Relaxed structures: In2ScAlO6

One point defect at a time was put into In2ScAlO6: In-on-Al antisite; Sc vacancy. The perfect cell has 40 atoms. Its lattice was held, and the atoms relaxed.

A neutral In-on-Al antisite in In2ScAlO6 (P-6m2), 40-atom cell, relaxed in PBEsol (VASP):
{"group": "P-6m2", "cell": {"a": 6.725, "c": 12.137}, "sites": [["Al", "3j", 0.1681, 0.3361, 0], ["In", "1e", "2/3", "1/3", 0], ["In", "2g", 0, 0, 0.2387], ["In", "6n", 0.0033, 0.5017, 0.2427], ["O", "1a", 0, 0, 0], ["O", "1b", 0, 0, 0.5], ["O", "2h", "1/3", "2/3", 0.3273], ["O", "2i", "2/3", "1/3", 0.1683], ["O", "3j", 0.0295, 0.5147, 0], ["O", "3k", 0.0007, 0.5003, 0.5], ["O", "6n", 0.1657, 0.3315, 0.155], ["O", "6n", 0.3306, 0.1653, 0.3275], ["Sc", "1d", "1/3", "2/3", 0.5], ["Sc", "3k", 0.3326, 0.1663, 0.5]]}

A neutral Sc vacancy in In2ScAlO6 (P-6m2), 40-atom cell, spin-polarized, relaxed in PBEsol (VASP):
{"group": "P-6", "cell": {"a": 6.725, "c": 12.137}, "sites": [["Al", "1a", 0, 0, 0], ["Al", "3j", 0.0023, 0.5012, 0], ["In", "2h", "1/3", "2/3", 0.2428], ["In", "6l", 0.3356, 0.1617, 0.239], ["O", "1c", "1/3", "2/3", 0], ["O", "1d", "1/3", "2/3", 0.5], ["O", "2g", 0, 0, 0.1536], ["O", "2i", "2/3", "1/3", 0.3171], ["O", "3j", 0.3345, 0.1671, 0], ["O", "3k", 0.3246, 0.0829, 0.5], ["O", "6l", 0.007, 0.5037, 0.1529], ["O", "6l", 0.1525, 0.8225, 0.3277], ["Sc", "3k", 0.0944, 0.7509, 0.5]]}
